Monoclinic Ba2Mg3Zr2Co2 from first principles

The starting structure is that of Mg3Sm4Co2 (P2/m), with Sm replaced by equal parts of Ba and Zr in one ordered arrangement.

VASP relaxed the cell in PBE, with PBE PAW potentials (Mg, Co, Zr_sv, Ba_sv), a 450 eV cutoff, Gaussian smearing of 0.1 eV. That geometry also served for r2SCAN (VASP). A copy was also relaxed with the machine-learned potential PET-OMat-S.

Computing times, on virtual CPUs of a shared server
Method | k-points | One run
PBE (VASP) | 5×9×5 | 1.8 min on 6 CPUs
r2SCAN (VASP) | 5×9×5 | 7.6 min on 6 CPUs
PET-OMat-S | n/a | under 1 s on 1 CPU
One run is the wall time to compute the 9-atom cell from scratch, at fixed geometry with those k-points, plus any analysis of its bands, orbitals and charges, which differs between methods.

The density of states is a broadened average over interpolated bands, and can be 20% or more from the value at the Fermi level itself. The properties listed below are for a state with no moment on Co.

The crystal is monoclinic (P2/m). Its primitive cell in POSCAR format:
Ba2Mg3Zr2Co2
1.0
8.1504 0 -0.2724
0 3.7448 0
-3.2221 0 7.6347
Mg Co Zr Ba
3 2 2 2
Direct
0.1901 0 0.4977
0 0 0
0.8099 0 0.5023
0.3412 0 0.8967
0.6588 0 0.1033
0.8769 0.5 0.2378
0.1231 0.5 0.7622
0.4074 0.5 0.2356
0.5926 0.5 0.7644

Property | PBE | PET-OMat-S | r2SCAN
Formation energy (eV/atom) | 0.101 | 0.105 | n/a
Volume per atom (Å³) | 25.53 | 25.45 | n/a
Bulk modulus (GPa) | n/a | 37 | n/a
Density of states within 0.4 eV of E_F (states/eV per atom) | 0.87 | n/a | 0.80

It has no band gap in PBE, and the states at the Fermi level are mainly Co d and Zr d.

At 0 K, PET-OMat-S finds no imaginary vibration in a supercell of 18 atoms. In PBE it is unstable against its elements.